MnCo6Pt (Pmm2)

This crystal was built from MnFe6Ni (Pmm2; itself made from Fe by substitution) by replacing Ni by Pt, then replacing Fe by Co.

How was it computed?
We optimised the atoms and lattice with plane-wave PBEsol in VASP, keeping the symmetry. For comparison we relaxed it with the machine-learned potential MACE-MPA-0.

Computing times, on virtual CPUs of a shared AMD EPYC server
Method | k-points | One run
PBEsol (VASP) | 13×9×5 | not given
MACE-MPA-0 | n/a | under 1 s on 1 CPU
PBEsol+DMFT (w2dynamics) | 14×8×4 | 19 min on 16 CPUs
One run is the wall time to compute the 8-atom cell from scratch, at fixed geometry with those k-points, plus any analysis of its bands, orbitals and charges, which differs between methods. DMFT's k-points and times are for primitive cells, which can have fewer atoms, and one run covers its bands and all the iterations of its loop.

The formation energy's elemental references include antiferromagnetic fcc Mn. The spins were started parallel, and another order may lie lower.

Where are the atoms?
The crystal is orthorhombic (Pmm2). Its primitive cell in POSCAR format:
MnCo6Pt
1.0
2.5354 0 0
0 4.0056 0
0 0 8.6745
Mn Co Pt
1 6 1
Direct
0 0.5 0.7185
0 0 0.0379
0.5 0 0.2792
0 0 0.5555
0.5 0 0.7969
0.5 0.5 0.9581
0 0.5 0.1969
0.5 0.5 0.4571

What is known of its stability?
At 0 K, MACE-MPA-0 finds no imaginary vibration in a supercell of 64 atoms. In PBEsol it is unstable against its elements.

What does the calculation predict?
Property | Method and value
Formation energy (eV/atom) | MACE-MPA-0 gives 0.006
Volume per atom (Å³) | MACE-MPA-0 gives 11.88
Bulk modulus (GPa) | MACE-MPA-0 gives 172

Dynamical mean-field theory (PBEsol+DMFT in w2dynamics; U = 7.3 eV and J = 0.88 eV on Co d; U = 6 eV and J = 0.76 eV on Mn d) describes the paramagnet at 600 K. Such results depend on U and J. The paramagnet is a metal whose quasiparticles are damped, so its mass enhancement is rough. It has a mass enhancement of 2.2 and unscreened d moments of up to 1.6 μB.